Relaxed structures: Rh3Cu6InSn2

Shear strain was applied to Rh3Cu6InSn2 between [010] and [100]. The strain is the decrease of the right angle between them, in hundredths of a radian. Indices refer to the conventional cell of the ordered crystal (C2/m). On the tetragonal axes of the simpler crystal in which In and Sn aren't told apart, [010] is of the type <110> and [100] is of the type <112>. Only the atoms relaxed in the strained cells.

Rh3Cu6InSn2 (C2/m), relaxed in GAM (VASP):
{"group": "C2/m", "cell": {"a": 9.687, "b": 5.483, "c": 6.784, "beta": 91.55}, "sites": [["Cu", "4f", 0.25, 0.25, 0.5], ["Cu", "8j", 0.0828, 0.25, 0.1658], ["In", "2d", 0, 0.5, 0.5], ["Rh", "2c", 0, 0, 0.5], ["Rh", "4i", 0.1689, 0.5, 0.8359], ["Sn", "4i", 0.1663, 0, 0.8316]]}

Rh3Cu6InSn2 (C2/m), +1.5% shear strain between [010] and [100], relaxed in r2SCAN (our DFT code):
{"group": "P-1", "cell": {"a": 5.393, "b": 5.425, "c": 6.663, "alpha": 91.07, "beta": 90.02, "gamma": 118.94}, "sites": [["Cu", "1b", 0, 0, 0.5], ["Cu", "1f", 0.5, 0, 0.5], ["Cu", "2i", 0.1683, 0.3351, 0.8331], ["Cu", "2i", 0.3331, 0.6644, 0.1667], ["In", "1h", 0.5, 0.5, 0.5], ["Rh", "1g", 0, 0.5, 0.5], ["Rh", "2i", 0.3309, 0.1619, 0.1641], ["Sn", "2i", 0.1666, 0.8329, 0.831]]}

Rh3Cu6InSn2 (C2/m), +1.5% shear strain between [010] and [100], relaxed in PBEsol (our DFT code):
{"group": "P-1", "cell": {"a": 5.377, "b": 5.393, "c": 6.63, "alpha": 90.78, "beta": 90.01, "gamma": 119.04}, "sites": [["Cu", "1b", 0, 0, 0.5], ["Cu", "1f", 0.5, 0, 0.5], ["Cu", "2i", 0.1683, 0.335, 0.8329], ["Cu", "2i", 0.333, 0.6645, 0.1668], ["In", "1h", 0.5, 0.5, 0.5], ["Rh", "1g", 0, 0.5, 0.5], ["Rh", "2i", 0.3311, 0.1623, 0.1642], ["Sn", "2i", 0.1666, 0.8329, 0.8313]]}

Rh3Cu6InSn2 (C2/m), +1.5% shear strain between [010] and [100], relaxed in HSE06 (our DFT code):
{"group": "P-1", "cell": {"a": 5.376, "b": 5.473, "c": 6.689, "alpha": 92.25, "beta": 90.03, "gamma": 118.55}, "sites": [["Cu", "1b", 0, 0, 0.5], ["Cu", "1f", 0.5, 0, 0.5], ["Cu", "2i", 0.1684, 0.3353, 0.8333], ["Cu", "2i", 0.3332, 0.6641, 0.1664], ["In", "1h", 0.5, 0.5, 0.5], ["Rh", "1g", 0, 0.5, 0.5], ["Rh", "2i", 0.3302, 0.1602, 0.1631], ["Sn", "2i", 0.166, 0.8321, 0.8306]]}

Rh3Cu6InSn2 (C2/m), +3% shear strain between [010] and [100], relaxed in r2SCAN (our DFT code):
{"group": "P-1", "cell": {"a": 5.39, "b": 5.393, "c": 6.663, "alpha": 90.03, "beta": 91.07, "gamma": 118.28}, "sites": [["Cu", "1d", 0.5, 0, 0], ["Cu", "1e", 0.5, 0.5, 0], ["Cu", "2i", 0.164, 0.833, 0.6665], ["Cu", "2i", 0.1651, 0.3318, 0.667], ["In", "1a", 0, 0, 0], ["Rh", "1c", 0, 0.5, 0], ["Rh", "2i", 0.3383, 0.1691, 0.3359], ["Sn", "2i", 0.3329, "2/3", 0.331]]}

Rh3Cu6InSn2 (C2/m), +3% shear strain between [010] and [100], relaxed in PBEsol (our DFT code):
{"group": "P-1", "cell": {"a": 5.358, "b": 5.377, "c": 6.63, "alpha": 90.03, "beta": 90.78, "gamma": 118.39}, "sites": [["Cu", "1d", 0.5, 0, 0], ["Cu", "1e", 0.5, 0.5, 0], ["Cu", "2i", 0.1642, 0.8329, 0.6667], ["Cu", "2i", 0.1652, 0.3318, 0.6671], ["In", "1a", 0, 0, 0], ["Rh", "1c", 0, 0.5, 0], ["Rh", "2i", 0.3378, 0.1689, 0.3358], ["Sn", "2i", 0.3329, 0.6667, 0.3313]]}

Rh3Cu6InSn2 (C2/m), +3% shear strain between [010] and [100], relaxed in HSE06 (our DFT code):
{"group": "P-1", "cell": {"a": 5.377, "b": 5.438, "c": 6.689, "alpha": 92.26, "beta": 90.05, "gamma": 117.89}, "sites": [["Cu", "1b", 0, 0, 0.5], ["Cu", "1f", 0.5, 0, 0.5], ["Cu", "2i", 0.168, 0.3349, 0.8331], ["Cu", "2i", 0.3333, 0.6637, 0.1662], ["In", "1h", 0.5, 0.5, 0.5], ["Rh", "1g", 0, 0.5, 0.5], ["Rh", "2i", 0.3304, 0.1601, 0.163], ["Sn", "2i", 0.166, 0.8321, 0.8306]]}

Rh3Cu6InSn2 (C2/m), +4.5% shear strain between [010] and [100], relaxed in r2SCAN (our DFT code):
{"group": "P-1", "cell": {"a": 5.355, "b": 5.394, "c": 6.663, "alpha": 90.05, "beta": 91.07, "gamma": 117.63}, "sites": [["Cu", "1d", 0.5, 0, 0], ["Cu", "1e", 0.5, 0.5, 0], ["Cu", "2i", 0.1637, 0.8329, 0.6664], ["Cu", "2i", 0.1653, 0.332, 0.6671], ["In", "1a", 0, 0, 0], ["Rh", "1c", 0, 0.5, 0], ["Rh", "2i", 0.3384, 0.1692, 0.3359], ["Sn", "2i", 0.3329, 0.6668, 0.331]]}

Rh3Cu6InSn2 (C2/m), +4.5% shear strain between [010] and [100], relaxed in PBEsol (our DFT code):
{"group": "P-1", "cell": {"a": 5.323, "b": 5.378, "c": 6.63, "alpha": 90.04, "beta": 90.77, "gamma": 117.73}, "sites": [["Cu", "1d", 0.5, 0, 0], ["Cu", "1e", 0.5, 0.5, 0], ["Cu", "2i", 0.1638, 0.8329, 0.6665], ["Cu", "2i", 0.1654, 0.332, 0.6672], ["In", "1a", 0, 0, 0], ["Rh", "1c", 0, 0.5, 0], ["Rh", "2i", 0.338, 0.169, 0.3357], ["Sn", "2i", 0.3329, 0.6668, 0.3313]]}

Rh3Cu6InSn2 (C2/m), +4.5% shear strain between [010] and [100], relaxed in GAM (VASP):
{"group": "P-1", "cell": {"a": 5.459, "b": 5.485, "c": 6.784, "alpha": 90.06, "beta": 91.36, "gamma": 117.55}, "sites": [["Cu", "1d", 0.5, 0, 0], ["Cu", "1e", 0.5, 0.5, 0], ["Cu", "2i", 0.1647, 0.8328, 0.6655], ["Cu", "2i", 0.1662, 0.3336, 0.6662], ["In", "1a", 0, 0, 0], ["Rh", "1c", 0, 0.5, 0], ["Rh", "2i", 0.3378, 0.1685, 0.336], ["Sn", "2i", 0.3326, 0.6662, 0.3316]]}

Rh3Cu6InSn2 (C2/m), +4.5% shear strain between [010] and [100], relaxed in HSE06 (our DFT code):
{"group": "P-1", "cell": {"a": 5.378, "b": 5.403, "c": 6.689, "alpha": 92.26, "beta": 90.08, "gamma": 117.23}, "sites": [["Cu", "1b", 0, 0, 0.5], ["Cu", "1f", 0.5, 0, 0.5], ["Cu", "2i", 0.1677, 0.3345, 0.8329], ["Cu", "2i", 0.3333, 0.6633, 0.1661], ["In", "1h", 0.5, 0.5, 0.5], ["Rh", "1g", 0, 0.5, 0.5], ["Rh", "2i", 0.3305, 0.16, 0.163], ["Sn", "2i", 0.166, 0.8321, 0.8306]]}

Rh3Cu6InSn2 (C2/m), +4.5% shear strain between [010] and [100], relaxed in HISS (our DFT code):
{"group": "P-1", "cell": {"a": 5.342, "b": 5.403, "c": 6.67, "alpha": 92.84, "beta": 90.09, "gamma": 117.02}, "sites": [["Cu", "1b", 0, 0, 0.5], ["Cu", "1f", 0.5, 0, 0.5], ["Cu", "2i", 0.1674, 0.3346, 0.8331], ["Cu", "2i", 0.3333, 0.6633, 0.166], ["In", "1h", 0.5, 0.5, 0.5], ["Rh", "1g", 0, 0.5, 0.5], ["Rh", "2i", 0.3306, 0.1597, 0.1625], ["Sn", "2i", 0.1657, 0.832, 0.8302]]}
